Relaxed structures: Al5GaN6

The outermost plane of Al on both faces of a (10-10) film of Al5GaN6 was replaced by B, Sc or In. The film has 24 atoms in its cell. They relaxed, at the in-plane lattice that an earlier step gave it.

A (10-10) film of Al5GaN6, about 9 Å thick ({11-20} on the underlying hexagonal axes), relaxed in PBEsol:
24
Lattice="5.41 0 0 0 5.025 0 0 0 20.8819" pbc="T T F"
N 1.806 4.362 6.483
N 3.604 1.851 6.562
Al 3.431 0.079 6.724
Al 1.974 2.595 6.73
Ga 0.891 4.999 8.042
N 0.902 1.931 8.097
Al 4.512 2.479 8.054
N 4.468 4.38 8.085
N 3.621 1.882 9.656
Al 1.82 2.486 9.685
N 1.822 4.389 9.687
Al 3.608 5.001 9.675
N 0.916 1.882 11.226
Al 4.525 2.486 11.197
N 4.527 4.389 11.194
Al 0.903 5.001 11.207
N 3.607 1.931 12.785
Al 1.807 2.479 12.828
N 1.763 4.38 12.797
Ga 3.596 4.999 12.84
Al 0.726 0.079 14.158
Al 4.679 2.595 14.152
N 0.899 1.851 14.32
N 4.511 4.362 14.399

A (10-10) film of Al5GaN6, about 9 Å thick ({11-20} on the underlying hexagonal axes), relaxed in r2SCAN:
24
Lattice="5.41 0 0 0 5.025 0 0 0 20.8819" pbc="T T F"
N 1.818 4.356 6.502
N 3.594 1.845 6.586
Al 3.432 0.08 6.733
Al 1.974 2.595 6.739
Ga 0.887 5 8.046
N 0.902 1.935 8.102
Al 4.514 2.481 8.06
N 4.466 4.379 8.09
N 3.62 1.881 9.659
Al 1.821 2.487 9.688
N 1.825 4.389 9.693
Al 3.608 5.003 9.678
N 0.915 1.881 11.223
Al 4.526 2.487 11.194
N 4.53 4.389 11.189
Al 0.903 5.003 11.204
N 3.607 1.935 12.78
Al 1.809 2.481 12.822
N 1.761 4.379 12.792
Ga 3.592 5 12.835
Al 0.727 0.08 14.149
Al 4.679 2.595 14.143
N 0.889 1.845 14.295
N 4.523 4.356 14.38

A (10-10) film of Al5GaN6, about 9 Å thick ({11-20} on the underlying hexagonal axes), with B for the outermost Al, relaxed in PBEsol:
24
Lattice="5.41 0 0 0 5.025 0 0 0 20.9167" pbc="T T F"
N 3.205 1.523 6.988
N 2.218 4.028 6.966
B 3.295 0.029 7.152
B 2.112 2.538 7.154
Ga 0.905 0.026 8.021
N 0.934 2.03 7.992
Al 4.478 2.526 8.036
N 4.438 4.483 7.991
Al 3.592 0.09 9.674
N 3.651 2 9.704
Al 1.836 2.603 9.679
N 1.797 4.507 9.733
Al 0.887 0.09 11.243
N 0.946 2 11.212
Al 4.541 2.603 11.238
N 4.502 4.507 11.184
Ga 3.61 0.026 12.896
N 3.639 2.03 12.925
Al 1.773 2.526 12.881
N 1.733 4.483 12.926
B 0.59 0.029 13.765
B 4.817 2.538 13.762
N 0.5 1.523 13.929
N 4.923 4.028 13.951

A (10-10) film of Al5GaN6, about 9 Å thick ({11-20} on the underlying hexagonal axes), with Sc for the outermost Al, relaxed in PBEsol:
24
Lattice="5.41 0 0 0 5.025 0 0 0 20.9167" pbc="T T F"
N 3.688 1.983 6.441
Sc 1.713 2.402 6.364
N 1.727 4.504 6.355
Sc 3.709 4.922 6.354
Al 4.476 2.485 8.093
Ga 0.932 5 8.076
N 0.884 1.947 8.159
N 4.485 4.396 8.15
N 3.6 1.893 9.667
Al 1.809 2.502 9.701
N 1.829 4.402 9.697
Al 3.609 5.02 9.69
N 0.895 1.893 11.249
Al 4.514 2.502 11.215
N 4.534 4.402 11.219
Al 0.904 5.02 11.227
N 3.589 1.947 12.757
Al 1.771 2.485 12.824
N 1.78 4.396 12.766
Ga 3.637 5 12.841
N 0.983 1.983 14.475
Sc 4.418 2.402 14.553
N 4.432 4.504 14.562
Sc 1.004 4.922 14.563

A (10-10) film of Al5GaN6, about 9 Å thick ({11-20} on the underlying hexagonal axes), with In for the outermost Al, relaxed in PBEsol:
24
Lattice="5.41 0 0 0 5.025 0 0 0 20.9167" pbc="T T F"
N 1.576 4.616 6.274
N 3.816 2.085 6.352
In 1.727 2.49 6.367
In 3.676 4.997 6.365
Al 4.488 2.46 8.089
Ga 0.929 4.972 8.092
N 0.85 1.874 8.205
N 4.526 4.331 8.191
N 3.594 1.845 9.657
Al 1.81 2.458 9.713
N 1.848 4.351 9.699
Al 3.619 4.977 9.698
Al 4.515 2.458 11.203
N 4.553 4.351 11.218
Al 0.914 4.977 11.218
N 0.889 1.845 11.26
N 3.555 1.874 12.712
N 1.821 4.331 12.725
Al 1.783 2.46 12.827
Ga 3.634 4.972 12.825
In 4.432 2.49 14.55
N 1.111 2.085 14.565
N 4.281 4.616 14.643
In 0.971 4.997 14.552

A (10-10) film of Al5GaN6, about 9 Å thick ({11-20} on the underlying hexagonal axes), with In for the outermost Al, relaxed in r2SCAN:
24
Lattice="5.41 0 0 0 5.025 0 0 0 20.9167" pbc="T T F"
N 1.578 4.613 6.285
N 3.817 2.083 6.37
In 1.723 2.482 6.366
In 3.682 4.991 6.363
Al 4.493 2.465 8.099
Ga 0.924 4.975 8.1
N 0.85 1.878 8.212
N 4.523 4.331 8.199
N 3.593 1.846 9.659
Al 1.811 2.46 9.715
N 1.85 4.352 9.702
Al 3.617 4.98 9.7
Al 4.516 2.46 11.202
N 4.555 4.352 11.214
Al 0.912 4.98 11.217
N 0.888 1.846 11.258
N 3.555 1.878 12.705
N 1.818 4.331 12.718
Al 1.788 2.465 12.817
Ga 3.629 4.975 12.817
N 1.112 2.083 14.547
In 4.428 2.482 14.551
N 4.283 4.613 14.632
In 0.977 4.991 14.553
